Relaxed structures: Ti2WPtSi4

In Ti2WPtSi4, every Ti atom was replaced by Zr, Hf or Ta. Each began in the structure of Ti2WPtSi4, and the atoms and the lattice relaxed within its symmetry.

Hf2WPtSi4 (Pm), held on the lattice of Ti2WPtSi4, relaxed in PBE (VASP):
{"group": "Pm", "cell": {"a": 4.847, "b": 3.655, "c": 6.9, "beta": 99.39}, "sites": [["Hf", "1a", 0.8002, 0, 0.7924], ["Hf", "1b", 0.152, 0.5, 0.198], ["Pt", "1b", 0.2906, 0.5, 0.7254], ["Si", "1a", 0.2771, 0, 0.4861], ["Si", "1a", 0.3211, 0, 0.9661], ["Si", "1b", 0.6435, 0.5, 0.0278], ["Si", "1b", 0.8381, 0.5, 0.5201], ["W", "1a", 0.6775, 0, 0.2841]]}
